Relaxed structures: WMoSSe2Te

One point defect at a time was put into WMoSSe2Te: Se-on-Te antisite (site 1 of 2); S-on-W antisite (next to 6 Se). The perfect cell has 48 atoms. Its lattice was held, and the atoms relaxed.

WMoSSe2Te (P3m1), relaxed in r2SCAN+rVV10:
{"group": "P3m1", "cell": {"a": 3.325, "c": 26.477}, "sites": [["Mo", "1a", 0, 0, 0.5189], ["Mo", "1c", "2/3", "1/3", 0.7571], ["S", "1a", 0, 0, 0.7001], ["S", "1a", 0, 0, 0.8142], ["Se", "1c", "2/3", "1/3", 0.0583], ["Se", "1c", "2/3", "1/3", 0.4565], ["Se", "1c", "2/3", "1/3", 0.5813], ["Se", "1c", "2/3", "1/3", 0.9331], ["Te", "1a", 0, 0, 0.1864], ["Te", "1a", 0, 0, 0.3291], ["W", "1a", 0, 0, 0.9957], ["W", "1c", "2/3", "1/3", 0.2578]]}

A neutral Se-on-Te antisite (site 1 of 2) in WMoSSe2Te (P3m1), 48-atom cell, relaxed in r2SCAN+D3(BJ):
{"group": "P3m1", "cell": {"a": 6.64, "c": 26.328}, "sites": [["Mo", "1a", 0, 0, 0.2428], ["Mo", "1c", "2/3", "1/3", 0.4816], ["Mo", "3d", 0, 0.5, 0.2428], ["Mo", "3d", 0.1667, 0.3333, 0.4815], ["S", "1c", "2/3", "1/3", 0.1855], ["S", "1c", "2/3", "1/3", 0.3001], ["S", "3d", 0.1667, 0.3333, 0.1855], ["S", "3d", 0.1667, 0.3333, 0.3001], ["Se", "1a", 0, 0, 0.0665], ["Se", "1a", 0, 0, 0.4189], ["Se", "1a", 0, 0, 0.5442], ["Se", "1a", 0, 0, 0.9408], ["Se", "1c", "2/3", "1/3", 0.806], ["Se", "3d", 0.0001, 0.5, 0.5442], ["Se", "3d", 0.0002, 0.5001, 0.0666], ["Se", "3d", 0.5, 0, 0.4189], ["Se", "3d", 0.5004, 0.0008, 0.9407], ["Te", "1c", "2/3", "1/3", 0.6703], ["Te", "3d", 0.1668, 0.3335, 0.8149], ["Te", "3d", 0.167, 0.3341, 0.6718], ["W", "1a", 0, 0, 0.7432], ["W", "1c", "2/3", "1/3", 0.0038], ["W", "3d", 0.1668, 0.3335, 0.0036], ["W", "3d", 0.5018, 0.0037, 0.7433]]}

A neutral Se-on-Te antisite (site 1 of 2) in WMoSSe2Te (P3m1), 48-atom cell, relaxed in rVV10:
{"group": "P3m1", "cell": {"a": 6.75, "c": 26.587}, "sites": [["Mo", "1a", 0, 0, 0.2428], ["Mo", "1c", "2/3", "1/3", 0.4808], ["Mo", "3d", 0, 0.5, 0.2427], ["Mo", "3d", 0.1667, 0.3333, 0.4808], ["S", "1c", "2/3", "1/3", 0.1852], ["S", "1c", "2/3", "1/3", 0.3003], ["S", "3d", 0.1667, 0.3333, 0.1852], ["S", "3d", 0.1667, 0.3333, 0.3003], ["Se", "1a", 0, 0, 0.0677], ["Se", "1a", 0, 0, 0.4176], ["Se", "1a", 0, 0, 0.5441], ["Se", "1a", 0, 0, 0.9409], ["Se", "1c", "2/3", "1/3", 0.8066], ["Se", "3d", 0.0001, 0.5, 0.5441], ["Se", "3d", 0.0002, 0.5001, 0.0678], ["Se", "3d", 0.5, 0, 0.4176], ["Se", "3d", 0.5004, 0.0008, 0.9407], ["Te", "1c", "2/3", "1/3", 0.6699], ["Te", "3d", 0.1667, 0.3335, 0.8158], ["Te", "3d", 0.167, 0.334, 0.6712], ["W", "1a", 0, 0, 0.7434], ["W", "1c", "2/3", "1/3", 0.0044], ["W", "3d", 0.1668, 0.3336, 0.0042], ["W", "3d", 0.5016, 0.0032, 0.7434]]}

A neutral Se-on-Te antisite (site 1 of 2) in WMoSSe2Te (P3m1), 48-atom cell, relaxed in r2SCAN+rVV10:
{"group": "P3m1", "cell": {"a": 6.649, "c": 26.477}, "sites": [["Mo", "1a", 0, 0, 0.2428], ["Mo", "1c", "2/3", "1/3", 0.4815], ["Mo", "3d", 0, 0.5, 0.2428], ["Mo", "3d", 0.1667, 0.3333, 0.4815], ["S", "1c", "2/3", "1/3", 0.1857], ["S", "1c", "2/3", "1/3", 0.2998], ["S", "3d", 0.1667, 0.3333, 0.1857], ["S", "3d", 0.1667, 0.3333, 0.2998], ["Se", "1a", 0, 0, 0.0663], ["Se", "1a", 0, 0, 0.4191], ["Se", "1a", 0, 0, 0.5439], ["Se", "1a", 0, 0, 0.9412], ["Se", "1c", "2/3", "1/3", 0.8057], ["Se", "3d", 0.0001, 0.5, 0.5438], ["Se", "3d", 0.0002, 0.5001, 0.0663], ["Se", "3d", 0.5, 0, 0.4191], ["Se", "3d", 0.5004, 0.0007, 0.9411], ["Te", "1c", "2/3", "1/3", 0.6708], ["Te", "3d", 0.1668, 0.3335, 0.8146], ["Te", "3d", 0.167, 0.3341, 0.6722], ["W", "1a", 0, 0, 0.7433], ["W", "1c", "2/3", "1/3", 0.0039], ["W", "3d", 0.1668, 0.3335, 0.0037], ["W", "3d", 0.5018, 0.0036, 0.7434]]}

A neutral S-on-W antisite (next to 6 Se) in WMoSSe2Te (P3m1), 48-atom cell, relaxed in r2SCAN+D3(BJ):
{"group": "P3m1", "cell": {"a": 6.64, "c": 26.328}, "sites": [["Mo", "1a", 0, 0, 0.2429], ["Mo", "1c", "2/3", "1/3", 0.4814], ["Mo", "3d", 0.0002, 0.5001, 0.2426], ["Mo", "3d", 0.1667, 0.3333, 0.4814], ["S", "1c", "2/3", "1/3", 0.0322], ["S", "1c", "2/3", "1/3", 0.1853], ["S", "1c", "2/3", "1/3", 0.2998], ["S", "3d", 0.1663, 0.3326, 0.1855], ["S", "3d", 0.1668, 0.3336, 0.3], ["Se", "1a", 0, 0, 0.0587], ["Se", "1a", 0, 0, 0.4187], ["Se", "1a", 0, 0, 0.5441], ["Se", "1a", 0, 0, 0.9382], ["Se", "3d", 0, 0.5, 0.5441], ["Se", "3d", 0.0282, 0.5141, 0.0681], ["Se", "3d", 0.5, 0, 0.4187], ["Se", "3d", 0.5027, 0.0055, 0.9379], ["Te", "1c", "2/3", "1/3", 0.6712], ["Te", "1c", "2/3", "1/3", 0.8145], ["Te", "3d", 0.1667, 0.3333, 0.6712], ["Te", "3d", 0.1668, 0.3337, 0.8147], ["W", "1a", 0, 0, 0.743], ["W", "3d", 0.0001, 0.5001, 0.7429], ["W", "3d", 0.1748, 0.3495, 0.998]]}

A neutral S-on-W antisite (next to 6 Se) in WMoSSe2Te (P3m1), 48-atom cell, relaxed in rVV10:
{"group": "P3m1", "cell": {"a": 6.75, "c": 26.587}, "sites": [["Mo", "1a", 0, 0, 0.2431], ["Mo", "1c", "2/3", "1/3", 0.4806], ["Mo", "3d", 0.0003, 0.5001, 0.2429], ["Mo", "3d", 0.1667, 0.3333, 0.4805], ["S", "1c", "2/3", "1/3", 0.0338], ["S", "1c", "2/3", "1/3", 0.1853], ["S", "1c", "2/3", "1/3", 0.3003], ["S", "3d", 0.1662, 0.3325, 0.1855], ["S", "3d", 0.1668, 0.3337, 0.3005], ["Se", "1a", 0, 0, 0.0597], ["Se", "1a", 0, 0, 0.4173], ["Se", "1a", 0, 0, 0.5438], ["Se", "1a", 0, 0, 0.9388], ["Se", "3d", 0, 0.5, 0.5438], ["Se", "3d", 0.0306, 0.5153, 0.0702], ["Se", "3d", 0.5, 0, 0.4173], ["Se", "3d", 0.5029, 0.0059, 0.938], ["Te", "1c", "2/3", "1/3", 0.6701], ["Te", "1c", "2/3", "1/3", 0.8147], ["Te", "3d", 0.1666, 0.3333, 0.6701], ["Te", "3d", 0.1668, 0.3337, 0.815], ["W", "1a", 0, 0, 0.7426], ["W", "3d", 0.0002, 0.5001, 0.7425], ["W", "3d", 0.1761, 0.3523, 0.9988]]}

A neutral S-on-W antisite (next to 6 Se) in WMoSSe2Te (P3m1), 48-atom cell, relaxed in r2SCAN+rVV10:
{"group": "P3m1", "cell": {"a": 6.649, "c": 26.477}, "sites": [["Mo", "1a", 0, 0, 0.2427], ["Mo", "1c", "2/3", "1/3", 0.4814], ["Mo", "3d", 0.0001, 0.5001, 0.2425], ["Mo", "3d", 0.1667, 0.3333, 0.4814], ["S", "1c", "2/3", "1/3", 0.0319], ["S", "1c", "2/3", "1/3", 0.1854], ["S", "1c", "2/3", "1/3", 0.2995], ["S", "3d", 0.1663, 0.3327, 0.1856], ["S", "3d", 0.1668, 0.3336, 0.2996], ["Se", "1a", 0, 0, 0.0584], ["Se", "1a", 0, 0, 0.419], ["Se", "1a", 0, 0, 0.5437], ["Se", "1a", 0, 0, 0.9386], ["Se", "3d", 0, 0.5, 0.5438], ["Se", "3d", 0.0278, 0.5139, 0.0678], ["Se", "3d", 0.5, 0, 0.419], ["Se", "3d", 0.5026, 0.0051, 0.9382], ["Te", "1c", "2/3", "1/3", 0.6718], ["Te", "1c", "2/3", "1/3", 0.8143], ["Te", "3d", 0.1666, 0.3333, 0.6717], ["Te", "3d", 0.1668, 0.3337, 0.8145], ["W", "1a", 0, 0, 0.7432], ["W", "3d", 0.0002, 0.5001, 0.7431], ["W", "3d", 0.1749, 0.3497, 0.9981]]}
